Relaxed structures: AlB7N8

Hydrostatic pressure was applied to AlB7N8. The atoms and the lattice relaxed at each pressure.

AlB7N8 (Pmm2), at 1 GPa, relaxed in PBE+D3(BJ) (VASP):
{"group": "Pmm2", "cell": {"a": 2.573, "b": 12.929, "c": 4.525}, "sites": [["Al", "1b", 0, 0.5, 0.0248], ["B", "1a", 0, 0, 0.0029], ["B", "1c", 0.5, 0, 0.5029], ["B", "1d", 0.5, 0.5, 0.5163], ["B", "2g", 0, 0.2505, 0.9889], ["B", "2h", 0.5, 0.251, 0.4902], ["N", "1a", 0, 0, 0.3356], ["N", "1b", 0, 0.5, 0.3864], ["N", "1c", 0.5, 0, 0.8357], ["N", "1d", 0.5, 0.5, 0.8101], ["N", "2g", 0, 0.2501, 0.6569], ["N", "2h", 0.5, 0.2512, 0.1567]]}

AlB7N8 (Pmm2), at 2 GPa, relaxed in PBE+D3(BJ) (VASP):
{"group": "Pmm2", "cell": {"a": 2.57, "b": 12.64, "c": 4.521}, "sites": [["Al", "1b", 0, 0.5, 0.0287], ["B", "1a", 0, 0, 0.998], ["B", "1c", 0.5, 0, 0.4981], ["B", "1d", 0.5, 0.5, 0.52], ["B", "2g", 0, 0.2502, 0.9893], ["B", "2h", 0.5, 0.2507, 0.4907], ["N", "1a", 0, 0, 0.3308], ["N", "1b", 0, 0.5, 0.3903], ["N", "1c", 0.5, 0, 0.8308], ["N", "1d", 0.5, 0.5, 0.8139], ["N", "2g", 0, 0.2497, 0.6574], ["N", "2h", 0.5, 0.251, 0.1572]]}

AlB7N8 (Pmm2), at 3 GPa, relaxed in PBE+D3(BJ) (VASP):
{"group": "Pmm2", "cell": {"a": 2.568, "b": 12.412, "c": 4.517}, "sites": [["Al", "1b", 0, 0.5, 0.0273], ["B", "1a", 0, 0, 0.9989], ["B", "1c", 0.5, 0, 0.499], ["B", "1d", 0.5, 0.5, 0.5185], ["B", "2g", 0, 0.2499, 0.9895], ["B", "2h", 0.5, 0.2505, 0.491], ["N", "1a", 0, 0, 0.3317], ["N", "1b", 0, 0.5, 0.3889], ["N", "1c", 0.5, 0, 0.8317], ["N", "1d", 0.5, 0.5, 0.8123], ["N", "2g", 0, 0.2494, 0.6577], ["N", "2h", 0.5, 0.2507, 0.1575]]}
